Relaxed structures: Zr3TiN4

One point defect at a time was put into strained Zr3TiN4: Ti vacancy; Zr vacancy (site 1 of 2); Zr vacancy (site 2 of 2). The perfect cell has 32 atoms. Its lattice was held, and the atoms relaxed.

Zr3TiN4 (P4/mmm), under +0.75% of biaxial strain in the (001) plane, relaxed in PBE:
{"group": "P4/mmm", "cell": {"a": 3.228, "c": 9.0}, "sites": [["N", "1c", 0.5, 0.5, 0], ["N", "1d", 0.5, 0.5, 0.5], ["N", "2g", 0, 0, 0.2576], ["Ti", "1b", 0, 0, 0.5], ["Zr", "1a", 0, 0, 0], ["Zr", "2h", 0.5, 0.5, 0.2583]]}

A neutral Ti vacancy in Zr3TiN4 (P4/mmm), under +0.75% of biaxial strain in the (001) plane, 32-atom cell, relaxed in PBE:
{"group": "I4/mmm", "cell": {"a": 6.456, "c": 18.0}, "sites": [["N", "4e", 0, 0, 0.1276], ["N", "4e", 0, 0, 0.3811], ["N", "8f", 0.25, 0.25, 0.25], ["N", "8g", 0, 0.5, 0.1209], ["N", "8h", 0.2356, 0.2356, 0.5], ["Ti", "2b", 0, 0, 0.5], ["Ti", "4c", 0, 0.5, 0], ["Zr", "4d", 0, 0.5, 0.25], ["Zr", "4e", 0, 0, 0.253], ["Zr", "16m", 0.2464, 0.2464, 0.1182]]}

A neutral Zr vacancy (site 1 of 2) in Zr3TiN4 (P4/mmm), under +0.75% of biaxial strain in the (001) plane, 32-atom cell, relaxed in PBE:
{"group": "I4/mmm", "cell": {"a": 6.456, "c": 18.0}, "sites": [["N", "4e", 0, 0, 0.1351], ["N", "4e", 0, 0, 0.3729], ["N", "8f", 0.25, 0.25, 0.25], ["N", "8g", 0, 0.5, 0.1282], ["N", "8h", 0.2417, 0.2417, 0.5], ["Ti", "4d", 0, 0.5, 0.25], ["Ti", "4e", 0, 0, 0.2525], ["Zr", "2b", 0, 0, 0.5], ["Zr", "4c", 0, 0.5, 0], ["Zr", "16m", 0.2455, 0.2455, 0.1264]]}

A neutral Zr vacancy (site 2 of 2) in Zr3TiN4 (P4/mmm), under +0.75% of biaxial strain in the (001) plane, 32-atom cell, relaxed in PBE:
{"group": "I4mm", "cell": {"a": 6.456, "c": 18.0}, "sites": [["N", "2a", 0, 0, 0.2452], ["N", "2a", 0, 0, 0.4981], ["N", "2a", 0, 0, 0.7534], ["N", "2a", 0, 0, 0.9991], ["N", "4b", 0, 0.5, 0.2506], ["N", "4b", 0, 0.5, 0.4999], ["N", "8c", 0.2432, 0.2432, 0.8792], ["N", "8c", 0.2493, 0.2493, 0.1209], ["Ti", "8c", 0.2296, 0.2296, 0.496], ["Zr", "2a", 0, 0, 0.1169], ["Zr", "2a", 0, 0, 0.6249], ["Zr", "2a", 0, 0, 0.8823], ["Zr", "4b", 0, 0.5, 0.1203], ["Zr", "4b", 0, 0.5, 0.3796], ["Zr", "8c", 0.2463, 0.2463, 0.2539]]}
